Relaxed structures: GeSiO4

In GeSiO4, one O atom in 24 (site 2 of 5) was replaced by N or P. All runs used one cell of 36 atoms, in which the atoms and the lattice relaxed.

GeSiO4 (C2), relaxed in PBE (VASP):
{"group": "C2", "cell": {"a": 9.062, "b": 5.08, "c": 9.031, "beta": 111.59}, "sites": [["Ge", "4c", 0.1878, 0.7721, 0.0649], ["O", "2a", 0, 0.9271, 0], ["O", "2b", 0, 0.2996, 0.5], ["O", "4c", 0.1722, 0.5195, 0.9252], ["O", "4c", 0.2142, 0.9895, 0.4528], ["O", "4c", 0.2463, 0.6274, 0.2542], ["Si", "4c", 0.1877, 0.2281, 0.5606]]}

N substituting for O (site 2 of 5) in GeSiO4 (C2), 1 in 24, spin-polarized, relaxed in PBE (VASP):
36
Lattice="4.553 -7.6035 0.0253 -4.553 -7.6035 -0.0253 3.387 0 -8.3939" pbc="T T T"
Ge 0.316 -8.786 -7.853
O 1.654 -12.634 -7.794
Ge 4.858 -11.314 -7.848
O 6.118 -10.079 -7.778
O 1.554 -7.529 -7.782
Ge 4.902 -6.232 -7.841
O 0.206 -9.501 -6.254
O 0.222 -4.421 -6.269
O 4.768 -6.944 -6.239
Si 0.189 -8.971 -4.706
Si 4.744 -6.429 -4.685
Si 0.194 -3.897 -4.72
O 3.824 -10.163 -4.602
O -0.73 -7.63 -4.611
O 3.821 -5.092 -4.585
O 1.693 -13.688 -4.197
O 1.693 -8.624 -4.197
O 1.693 -3.552 -4.197
O -0.437 -10.163 -3.792
O 4.117 -7.63 -3.783
O -0.434 -5.092 -3.809
Si 3.198 -8.971 -3.688
Si -1.357 -6.429 -3.709
Si 3.193 -3.897 -3.674
O -1.381 -6.944 -2.155
O 3.181 -9.501 -2.14
O 3.165 -4.421 -2.125
O 1.733 -12.634 -0.6
O -2.731 -10.079 -0.616
O 1.833 -7.529 -0.612
Ge -1.515 -6.232 -0.552
Ge -1.471 -11.314 -0.546
Ge 3.071 -8.786 -0.54
O 0 -10.499 0
N 0 -5.321 0
O 0 -0.406 0

P substituting for O (site 2 of 5) in GeSiO4 (C2), 1 in 24, spin-polarized, relaxed in PBE (VASP):
36
Lattice="4.6088 -7.6389 0.1499 -4.5869 -7.6241 -0.0106 3.3205 0.0714 -8.397" pbc="T T T"
O 1.752 -12.654 -7.818
Ge 4.658 -11.307 -7.821
O 5.959 -10.104 -7.759
Ge 0.128 -8.788 -7.846
O 1.364 -7.541 -7.803
Ge 4.98 -6.184 -7.595
P 3.15 -4.819 -7.566
O -0.005 -4.349 -6.346
O 0.03 -9.461 -6.225
O 5.201 -6.961 -6.013
Si 0.163 -3.868 -4.789
Si 0.139 -8.964 -4.67
O 3.988 -10.095 -4.464
O -0.677 -7.569 -4.489
Si 4.888 -6.447 -4.489
O 4.024 -5.058 -4.543
O 1.738 -3.699 -4.402
O 1.694 -8.755 -4.242
O 1.716 -13.811 -3.751
O -0.549 -10.133 -3.762
O -0.505 -5.001 -3.832
O 4.017 -7.567 -3.691
Si 3.202 -3.907 -3.721
Si 3.184 -8.963 -3.621
Si -1.316 -6.387 -3.569
O 3.063 -4.41 -2.173
O 3.084 -9.474 -2.072
O -1.156 -6.834 -2.007
Ge -1.519 -11.375 -0.556
O 1.602 -12.739 -0.53
O 1.713 -2.607 -0.524
Ge 2.996 -8.825 -0.444
O 1.783 -7.544 -0.42
Ge -1.596 -6.191 -0.422
O -0.067 -10.499 -0.044
O -0.092 -0.488 -0.025
